Relaxed structures: Cs2FCl

Biaxial strain was applied to Cs2FCl in the (0001) plane. Positive strain is tensile. Indices refer to the conventional cell of the ordered crystal (R-3m). The atoms and the rest of the lattice relaxed, so that the only stress is the imposed one.

Cs2FCl (R-3m), relaxed in r2SCAN (VASP):
{"group": "R-3m", "cell": {"a": 4.538, "c": 22.919}, "sites": [["Cl", "3a", 0, 0, 0], ["Cs", "6c", 0, 0, 0.2367], ["F", "3b", 0, 0, 0.5]]}

Cs2FCl (R-3m), relaxed in PBE+D3 (CP2K):
{"group": "R-3m", "cell": {"a": 4.634, "c": 23.255}, "sites": [["Cl", "3a", 0, 0, 0], ["Cs", "6c", 0, 0, 0.2375], ["F", "3b", 0, 0, 0.5]]}

Cs2FCl (R-3m), -1.2% biaxial strain in the (0001) plane, relaxed in r2SCAN (VASP):
{"group": "R-3m", "cell": {"a": 4.484, "c": 23.215}, "sites": [["Cl", "3a", 0, 0, 0], ["Cs", "6c", 0, 0, 0.2369], ["F", "3b", 0, 0, 0.5]]}

Cs2FCl (R-3m), -1.2% biaxial strain in the (0001) plane, relaxed in PBEsol (Quantum ESPRESSO):
{"group": "R-3m", "cell": {"a": 4.427, "c": 22.824}, "sites": [["Cl", "3a", 0, 0, 0], ["Cs", "6c", 0, 0, 0.2374], ["F", "3b", 0, 0, 0.5]]}

Cs2FCl (R-3m), -1.2% biaxial strain in the (0001) plane, relaxed in PBE+D3 (CP2K):
{"group": "R-3m", "cell": {"a": 4.578, "c": 23.516}, "sites": [["Cl", "3a", 0, 0, 0], ["Cs", "6c", 0, 0, 0.2376], ["F", "3b", 0, 0, 0.5]]}

Cs2FCl (R-3m), +1.2% biaxial strain in the (0001) plane, relaxed in r2SCAN (VASP):
{"group": "R-3m", "cell": {"a": 4.592, "c": 22.615}, "sites": [["Cl", "3a", 0, 0, 0], ["Cs", "6c", 0, 0, 0.2365], ["F", "3b", 0, 0, 0.5]]}

Cs2FCl (R-3m), +1.2% biaxial strain in the (0001) plane, relaxed in PBEsol (Quantum ESPRESSO):
{"group": "R-3m", "cell": {"a": 4.535, "c": 22.251}, "sites": [["Cl", "3a", 0, 0, 0], ["Cs", "6c", 0, 0, 0.2371], ["F", "3b", 0, 0, 0.5]]}

Cs2FCl (R-3m), +1.2% biaxial strain in the (0001) plane, relaxed in PBE+D3 (CP2K):
{"group": "R-3m", "cell": {"a": 4.689, "c": 22.987}, "sites": [["Cl", "3a", 0, 0, 0], ["Cs", "6c", 0, 0, 0.2374], ["F", "3b", 0, 0, 0.5]]}

Cs2FCl (R-3m), +2.4% biaxial strain in the (0001) plane, relaxed in r2SCAN (VASP) (doubtful):
{"group": "R-3m", "cell": {"a": 4.647, "c": 22.307}, "sites": [["Cl", "3a", 0, 0, 0], ["Cs", "6c", 0, 0, 0.2364], ["F", "3b", 0, 0, 0.5]]}

Cs2FCl (R-3m), +2.4% biaxial strain in the (0001) plane, relaxed in PBEsol (Quantum ESPRESSO):
{"group": "R-3m", "cell": {"a": 4.588, "c": 21.958}, "sites": [["Cl", "3a", 0, 0, 0], ["Cs", "6c", 0, 0, 0.237], ["F", "3b", 0, 0, 0.5]]}

Cs2FCl (R-3m), +2.4% biaxial strain in the (0001) plane, relaxed in PBE+D3 (CP2K):
{"group": "R-3m", "cell": {"a": 4.745, "c": 22.71}, "sites": [["Cl", "3a", 0, 0, 0], ["Cs", "6c", 0, 0, 0.2372], ["F", "3b", 0, 0, 0.5]]}

Cs2FCl (R-3m), +2.4% biaxial strain in the (0001) plane, other dimensions held, relaxed in r2SCAN (VASP):
{"group": "R-3m", "cell": {"a": 4.647, "c": 22.918}, "sites": [["Cl", "3a", 0, 0, 0], ["Cs", "6c", 0, 0, 0.2369], ["F", "3b", 0, 0, 0.5]]}

Cs2FCl (R-3m), +2.4% biaxial strain in the (0001) plane, other dimensions held, relaxed in PBEsol (Quantum ESPRESSO):
{"group": "R-3m", "cell": {"a": 4.588, "c": 22.54}, "sites": [["Cl", "3a", 0, 0, 0], ["Cs", "6c", 0, 0, 0.2375], ["F", "3b", 0, 0, 0.5]]}

Cs2FCl (R-3m), +2.4% biaxial strain in the (0001) plane, other dimensions held, relaxed in PBE+D3 (CP2K):
{"group": "R-3m", "cell": {"a": 4.745, "c": 23.255}, "sites": [["Cl", "3a", 0, 0, 0], ["Cs", "6c", 0, 0, 0.2376], ["F", "3b", 0, 0, 0.5]]}
